Relaxed structures: Pb2ScNbO6

A uniaxial stress strained Pb2ScNbO6 along [100]. Positive strain is tensile. Indices refer to the conventional cell of the ordered crystal (Amm2). The atoms and the rest of the lattice relaxed, so that the only stress is the imposed one.

Pb2ScNbO6 (Amm2), +0.5% uniaxial strain along [100], relaxed in PBEsol (VASP):
{"group": "Amm2", "cell": {"a": 8.073, "b": 5.785, "c": 5.884}, "sites": [["Nb", "2a", 0, 0, 0.4897], ["O", "4c", 0.2373, 0, 0.5583], ["O", "4d", 0, 0.2499, 0.2894], ["O", "4e", 0.5, 0.2321, 0.7965], ["Pb", "4c", 0.2758, 0, 0.9611], ["Sc", "2b", 0.5, 0, 0.5137]]}

Pb2ScNbO6 (Amm2), +1% uniaxial strain along [100], relaxed in PBEsol (VASP):
{"group": "Amm2", "cell": {"a": 8.113, "b": 5.776, "c": 5.875}, "sites": [["Nb", "2a", 0, 0, 0.4908], ["O", "4c", 0.2371, 0, 0.5577], ["O", "4d", 0, 0.2499, 0.7899], ["O", "4e", 0.5, 0.232, 0.7963], ["Pb", "4c", 0.2761, 0, 0.9609], ["Sc", "2b", 0.5, 0, 0.5137]]}

Pb2ScNbO6 (Amm2), +1.5% uniaxial strain along [100], relaxed in PBEsol (VASP):
{"group": "Amm2", "cell": {"a": 8.153, "b": 5.767, "c": 5.865}, "sites": [["Nb", "2a", 0, 0, 0.4918], ["O", "4c", 0.2369, 0, 0.557], ["O", "4d", 0, 0.2496, 0.7905], ["O", "4e", 0.5, 0.2319, 0.796], ["Pb", "4c", 0.2764, 0, 0.9607], ["Sc", "2b", 0.5, 0, 0.5137]]}

Pb2ScNbO6 (Amm2), +1.5% uniaxial strain along [100], other dimensions held, relaxed in PBEsol (VASP):
{"group": "Amm2", "cell": {"a": 8.153, "b": 5.794, "c": 5.894}, "sites": [["Nb", "2a", 0, 0, 0.4909], ["O", "4c", 0.2368, 0, 0.5578], ["O", "4d", 0, 0.2494, 0.2913], ["O", "4e", 0.5, 0.2317, 0.7969], ["Pb", "4c", 0.2764, 0, 0.9587], ["Sc", "2b", 0.5, 0, 0.5136]]}
